Relaxed structures: CdMnTe2

One point defect at a time was put into CdMnTe2: Te vacancy (next to 1 Cd and 3 Mn); Te vacancy (next to 3 Cd and 1 Mn); Te interstitial. The perfect cell has 32 atoms. Its lattice was held, and the atoms relaxed.

A neutral Te vacancy (next to 1 Cd and 3 Mn) in CdMnTe2 (Cm), 32-atom cell, spin-polarized, relaxed in PBEsol:
31
Lattice="-9.0176 0 0 4.5088 5.129 7.2959 0 10.2565 -7.2949" pbc="T T T"
Cd 0 10.251 -7.246
Te -6.791 6.363 -4.477
Te -2.227 6.363 -4.477
Te -4.509 10.238 -4.517
Te 0 10.218 -4.409
Mn -6.734 8.928 -3.569
Mn -2.283 8.928 -3.569
Mn -4.509 5.193 -3.537
Te 0 5.084 -1.188
Te 0 12.792 -1.061
Te -4.509 12.803 -1.033
Te -6.525 8.817 -0.874
Te -2.492 8.817 -0.874
Te -4.509 5.459 -0.842
Cd 0 7.782 -0.213
Cd -6.696 3.921 -0.107
Cd -2.322 3.921 -0.107
Cd -2.238 11.456 -0.031
Cd 2.238 11.456 -0.031
Cd -4.509 7.766 1.314
Te -2.267 3.881 2.747
Te 2.267 3.881 2.747
Te 0 7.798 2.724
Mn -4.509 10.024 3.417
Mn -2.22 6.455 3.486
Mn 2.22 6.455 3.486
Mn -4.509 2.562 3.582
Mn 0 2.579 3.553
Te -2.29 6.436 6.17
Te 2.29 6.436 6.17
Cd 0 5.153 7.228

A neutral Te vacancy (next to 3 Cd and 1 Mn) in CdMnTe2 (Cm), 32-atom cell, spin-polarized, relaxed in PBEsol:
31
Lattice="-9.0176 0 0 4.5088 5.129 7.2959 0 10.2565 -7.2949" pbc="T T T"
Te -6.763 6.435 -4.431
Te -2.254 6.428 -4.405
Te -4.534 10.336 -4.439
Te 0.025 10.336 -4.439
Mn -2.254 9.03 -3.696
Mn -9.003 5.129 -3.618
Mn -4.524 5.129 -3.618
Mn -6.763 9.017 -3.635
Te -2.254 8.875 -0.993
Te -4.709 4.888 -0.948
Te 0.2 4.888 -0.948
Te 2.254 9.132 -0.949
Te -4.407 13.084 -0.91
Te -0.102 13.084 -0.91
Cd -6.763 2.901 -0.062
Cd -2.254 3.808 -0.139
Cd -8.51 0.419 0.022
Cd -5.017 0.419 0.022
Cd -4.6 7.576 -0.032
Cd 0.092 7.576 -0.032
Cd -2.254 11.511 0.018
Cd 2.254 11.834 0.057
Te -6.763 3.791 2.754
Te -2.254 3.806 2.773
Te -4.571 7.683 2.834
Te 0.062 7.683 2.834
Mn -2.254 6.403 3.117
Mn -4.53 2.624 3.709
Mn 0.021 2.624 3.709
Mn 2.254 6.293 3.704
Te 2.254 6.252 6.381

A neutral Te interstitial in CdMnTe2 (Cm), 32-atom cell, spin-polarized, relaxed in PBEsol:
33
Lattice="-9.0176 0 0 4.5088 5.129 7.2959 0 10.2565 -7.2949" pbc="T T T"
Cd -4.456 10.27 -7.257
Cd -0.053 10.27 -7.257
Te -6.763 6.415 -4.466
Te -4.627 10.305 -4.456
Te 0.118 10.305 -4.456
Te -2.254 6.946 -4.441
Mn -2.254 9.448 -3.605
Mn -6.763 8.939 -3.547
Te -4.513 5.114 -1.18
Te 0.004 5.114 -1.18
Te -4.51 12.839 -1.058
Te 0.001 12.839 -1.058
Te -2.254 9.035 -0.982
Te 2.254 9.008 -0.866
Cd -2.254 3.822 -0.174
Cd -6.763 3.896 -0.077
Cd -4.474 7.645 -0.025
Cd -0.035 7.645 -0.025
Cd -2.254 11.625 0.031
Cd 2.254 11.657 0.089
Te -2.254 3.574 2.637
Te 2.254 3.902 2.732
Te -4.202 7.392 2.776
Te -0.307 7.392 2.776
Te 2.254 9 3.164
Mn 2.254 6.46 3.414
Mn -4.507 10.22 3.427
Mn -0.002 10.22 3.427
Mn -4.56 2.595 3.577
Mn 0.051 2.595 3.577
Mn -2.254 5.922 3.782
Te 2.254 6.352 6.131
Te -2.254 6.367 6.364
